Relaxed structures: Sn4Ge9Si3

In Sn4Ge9Si3, every Ge atom was replaced by C or Pb. Each began in the structure of Sn4Ge9Si3, and the atoms and the lattice relaxed within its symmetry.

Sn4Ge9Si3 (P3m1), relaxed in r2SCAN (VASP):
{"group": "P3m1", "cell": {"a": 4.135, "c": 27.189}, "sites": [["Ge", "1a", 0, 0, 0.0575], ["Ge", "1a", 0, 0, 0.2892], ["Ge", "1a", 0, 0, 0.4517], ["Ge", "1a", 0, 0, 0.5417], ["Ge", "1a", 0, 0, 0.7044], ["Ge", "1b", "1/3", "2/3", 0.1741], ["Ge", "1b", "1/3", "2/3", 0.5701], ["Ge", "1c", "2/3", "1/3", 0.3179], ["Ge", "1c", "2/3", "1/3", 0.8375], ["Si", "1a", 0, 0, 0.2009], ["Si", "1b", "1/3", "2/3", 0.0844], ["Si", "1c", "2/3", "1/3", 0.9258], ["Sn", "1a", 0, 0, 0.8009], ["Sn", "1a", 0, 0, 0.96], ["Sn", "1b", "1/3", "2/3", 0.6681], ["Sn", "1c", "2/3", "1/3", 0.4158]]}

Sn4C9Si3 (P3m1), unstable to distortion according to a learned potential, relaxed in r2SCAN (VASP):
{"group": "P3m1", "cell": {"a": 3.175, "c": 24.212}, "sites": [["C", "1a", 0, 0, 0.1049], ["C", "1a", 0, 0, 0.3086], ["C", "1a", 0, 0, 0.4593], ["C", "1a", 0, 0, 0.5199], ["C", "1a", 0, 0, 0.672], ["C", "1b", "1/3", "2/3", 0.2077], ["C", "1b", "1/3", "2/3", 0.543], ["C", "1c", "2/3", "1/3", 0.3294], ["C", "1c", "2/3", "1/3", 0.7997], ["Si", "1a", 0, 0, 0.2303], ["Si", "1b", "1/3", "2/3", 0.1277], ["Si", "1c", "2/3", "1/3", 0.8746], ["Sn", "1a", 0, 0, 0.0107], ["Sn", "1a", 0, 0, 0.7599], ["Sn", "1b", "1/3", "2/3", 0.6328], ["Sn", "1c", "2/3", "1/3", 0.4195]]}

Sn4C9Si3 (P3m1), unstable to distortion according to a learned potential, relaxed in PBEsol (VASP):
{"group": "P3m1", "cell": {"a": 3.152, "c": 23.899}, "sites": [["C", "1a", 0, 0, 0.1006], ["C", "1a", 0, 0, 0.3072], ["C", "1a", 0, 0, 0.4599], ["C", "1a", 0, 0, 0.5212], ["C", "1a", 0, 0, 0.6751], ["C", "1b", "1/3", "2/3", 0.2047], ["C", "1b", "1/3", "2/3", 0.5438], ["C", "1c", "2/3", "1/3", 0.3275], ["C", "1c", "2/3", "1/3", 0.805], ["Si", "1a", 0, 0, 0.2276], ["Si", "1b", "1/3", "2/3", 0.1236], ["Si", "1c", "2/3", "1/3", 0.8813], ["Sn", "1a", 0, 0, 0.0052], ["Sn", "1a", 0, 0, 0.7639], ["Sn", "1b", "1/3", "2/3", 0.6346], ["Sn", "1c", "2/3", "1/3", 0.4187]]}

Sn4C9Si3 (P3m1), unstable to distortion according to a learned potential, relaxed in LDA (CP2K):
{"group": "P3m1", "cell": {"a": 3.124, "c": 23.62}, "sites": [["C", "1a", 0, 0, 0.1012], ["C", "1a", 0, 0, 0.3087], ["C", "1a", 0, 0, 0.4596], ["C", "1a", 0, 0, 0.5217], ["C", "1a", 0, 0, 0.6733], ["C", "1b", "1/3", "2/3", 0.2058], ["C", "1b", "1/3", "2/3", 0.5444], ["C", "1c", "2/3", "1/3", 0.3293], ["C", "1c", "2/3", "1/3", 0.8012], ["Si", "1a", 0, 0, 0.2291], ["Si", "1b", "1/3", "2/3", 0.1245], ["Si", "1c", "2/3", "1/3", 0.8779], ["Sn", "1a", 0, 0, 0.0063], ["Sn", "1a", 0, 0, 0.7619], ["Sn", "1b", "1/3", "2/3", 0.6348], ["Sn", "1c", "2/3", "1/3", 0.4202]]}

Sn4Pb9Si3 (P3m1), unstable to distortion according to a learned potential, relaxed in r2SCAN (VASP):
{"group": "P3m1", "cell": {"a": 4.606, "c": 30.958}, "sites": [["Pb", "1a", 0, 0, 0.0501], ["Pb", "1a", 0, 0, 0.2769], ["Pb", "1a", 0, 0, 0.4481], ["Pb", "1a", 0, 0, 0.5444], ["Pb", "1a", 0, 0, 0.7151], ["Pb", "1b", "1/3", "2/3", 0.1645], ["Pb", "1b", "1/3", "2/3", 0.5849], ["Pb", "1c", "2/3", "1/3", 0.3177], ["Pb", "1c", "2/3", "1/3", 0.8435], ["Si", "1a", 0, 0, 0.1912], ["Si", "1b", "1/3", "2/3", 0.0761], ["Si", "1c", "2/3", "1/3", 0.9315], ["Sn", "1a", 0, 0, 0.8085], ["Sn", "1a", 0, 0, 0.9553], ["Sn", "1b", "1/3", "2/3", 0.6797], ["Sn", "1c", "2/3", "1/3", 0.4124]]}

Sn4Pb9Si3 (P3m1), unstable to distortion according to a learned potential, relaxed in PBEsol (VASP):
{"group": "P3m1", "cell": {"a": 4.575, "c": 30.856}, "sites": [["Pb", "1a", 0, 0, 0.0503], ["Pb", "1a", 0, 0, 0.276], ["Pb", "1a", 0, 0, 0.448], ["Pb", "1a", 0, 0, 0.5441], ["Pb", "1a", 0, 0, 0.7156], ["Pb", "1b", "1/3", "2/3", 0.1641], ["Pb", "1b", "1/3", "2/3", 0.5852], ["Pb", "1c", "2/3", "1/3", 0.3176], ["Pb", "1c", "2/3", "1/3", 0.8444], ["Si", "1a", 0, 0, 0.1903], ["Si", "1b", "1/3", "2/3", 0.0758], ["Si", "1c", "2/3", "1/3", 0.9322], ["Sn", "1a", 0, 0, 0.8088], ["Sn", "1a", 0, 0, 0.9556], ["Sn", "1b", "1/3", "2/3", 0.6797], ["Sn", "1c", "2/3", "1/3", 0.4121]]}

Sn4Pb9Si3 (P3m1), unstable to distortion according to a learned potential, relaxed in LDA (CP2K):
{"group": "P3m1", "cell": {"a": 4.479, "c": 29.801}, "sites": [["Pb", "1a", 0, 0, 0.0503], ["Pb", "1a", 0, 0, 0.2803], ["Pb", "1a", 0, 0, 0.4488], ["Pb", "1a", 0, 0, 0.5446], ["Pb", "1a", 0, 0, 0.7128], ["Pb", "1b", "1/3", "2/3", 0.1662], ["Pb", "1b", "1/3", "2/3", 0.5827], ["Pb", "1c", "2/3", "1/3", 0.3184], ["Pb", "1c", "2/3", "1/3", 0.8414], ["Si", "1a", 0, 0, 0.1931], ["Si", "1b", "1/3", "2/3", 0.077], ["Si", "1c", "2/3", "1/3", 0.9305], ["Sn", "1a", 0, 0, 0.8069], ["Sn", "1a", 0, 0, 0.9552], ["Sn", "1b", "1/3", "2/3", 0.678], ["Sn", "1c", "2/3", "1/3", 0.4136]]}
